Relaxed structures: WPt9Cu2

One point defect at a time was put into WPt9Cu2: Pt vacancy (site 1 of 4); Cu-on-Pt antisite (site 3 of 4). The perfect cell has 48 atoms. Its lattice was held, and the atoms relaxed.

WPt9Cu2 (P4/mmm), relaxed in r2SCAN:
{"group": "P4/mmm", "cell": {"a": 3.898, "c": 11.613}, "sites": [["Cu", "2g", 0, 0, 0.3381], ["Pt", "1c", 0.5, 0.5, 0], ["Pt", "2e", 0, 0.5, 0.5], ["Pt", "2h", 0.5, 0.5, 0.334], ["Pt", "4i", 0, 0.5, 0.1659], ["W", "1a", 0, 0, 0]]}

WPt9Cu2 (P4/mmm), relaxed in PBEsol:
{"group": "P4/mmm", "cell": {"a": 3.877, "c": 11.556}, "sites": [["Cu", "2g", 0, 0, 0.338], ["Pt", "1c", 0.5, 0.5, 0], ["Pt", "2e", 0, 0.5, 0.5], ["Pt", "2h", 0.5, 0.5, 0.3343], ["Pt", "4i", 0, 0.5, 0.1664], ["W", "1a", 0, 0, 0]]}

A neutral Pt vacancy (site 1 of 4) in WPt9Cu2 (P4/mmm), 48-atom cell, relaxed in r2SCAN:
{"group": "I4/mmm", "cell": {"a": 7.796, "c": 23.225}, "sites": [["Cu", "16m", 0.2489, 0.2489, 0.1684], ["Pt", "2b", 0, 0, 0.5], ["Pt", "4c", 0, 0.5, 0], ["Pt", "4e", 0, 0, 0.1656], ["Pt", "4e", 0, 0, 0.333], ["Pt", "8g", 0, 0.5, 0.1668], ["Pt", "16n", 0, 0.2431, 0.0791], ["Pt", "16n", 0, 0.2498, 0.25], ["Pt", "16n", 0, 0.2515, 0.4168], ["W", "8h", 0.2474, 0.2474, 0]]}

A neutral Pt vacancy (site 1 of 4) in WPt9Cu2 (P4/mmm), 48-atom cell, relaxed in PBEsol:
{"group": "I4/mmm", "cell": {"a": 7.754, "c": 23.112}, "sites": [["Cu", "16m", 0.249, 0.249, 0.3316], ["Pt", "2a", 0, 0, 0], ["Pt", "4c", 0, 0.5, 0], ["Pt", "4e", 0, 0, 0.167], ["Pt", "4e", 0, 0, 0.3342], ["Pt", "8g", 0, 0.5, 0.1669], ["Pt", "16n", 0, 0.2435, 0.4203], ["Pt", "16n", 0, 0.2498, 0.2501], ["Pt", "16n", 0, 0.2514, 0.0833], ["W", "8h", 0.2472, 0.2472, 0.5]]}

A neutral Cu-on-Pt antisite (site 3 of 4) in WPt9Cu2 (P4/mmm), 48-atom cell, relaxed in r2SCAN:
{"group": "I4mm", "cell": {"a": 7.796, "c": 23.225}, "sites": [["Cu", "2a", 0, 0, 0.416], ["Cu", "8c", 0.2478, 0.2478, 0.4191], ["Cu", "8c", 0.2499, 0.2499, 0.5805], ["Pt", "2a", 0, 0, 0.0825], ["Pt", "2a", 0, 0, 0.2513], ["Pt", "2a", 0, 0, 0.5827], ["Pt", "2a", 0, 0, 0.7492], ["Pt", "2a", 0, 0, 0.9171], ["Pt", "4b", 0, 0.5, 0.0829], ["Pt", "4b", 0, 0.5, 0.2497], ["Pt", "4b", 0, 0.5, 0.4174], ["Pt", "8d", 0, 0.2468, 0.4989], ["Pt", "8d", 0, 0.249, 0.3341], ["Pt", "8d", 0, 0.2491, 0.1673], ["Pt", "8d", 0, 0.2502, 0.8331], ["Pt", "8d", 0, 0.2508, 0.9997], ["Pt", "8d", 0, 0.2508, 0.667], ["W", "8c", 0.2497, 0.2497, 0.2507]]}

A neutral Cu-on-Pt antisite (site 3 of 4) in WPt9Cu2 (P4/mmm), 48-atom cell, relaxed in PBEsol:
{"group": "I4mm", "cell": {"a": 7.754, "c": 23.112}, "sites": [["Cu", "2a", 0, 0, 0.4163], ["Cu", "8c", 0.2479, 0.2479, 0.419], ["Cu", "8c", 0.2499, 0.2499, 0.5806], ["Pt", "2a", 0, 0, 0.0824], ["Pt", "2a", 0, 0, 0.2513], ["Pt", "2a", 0, 0, 0.5825], ["Pt", "2a", 0, 0, 0.7493], ["Pt", "2a", 0, 0, 0.9172], ["Pt", "4b", 0, 0.5, 0.0827], ["Pt", "4b", 0, 0.5, 0.2497], ["Pt", "4b", 0, 0.5, 0.4175], ["Pt", "8d", 0, 0.2471, 0.499], ["Pt", "8d", 0, 0.249, 0.3343], ["Pt", "8d", 0, 0.2491, 0.167], ["Pt", "8d", 0, 0.2502, 0.8334], ["Pt", "8d", 0, 0.2506, 0.9997], ["Pt", "8d", 0, 0.2508, 0.6667], ["W", "8c", 0.2497, 0.2497, 0.2506]]}
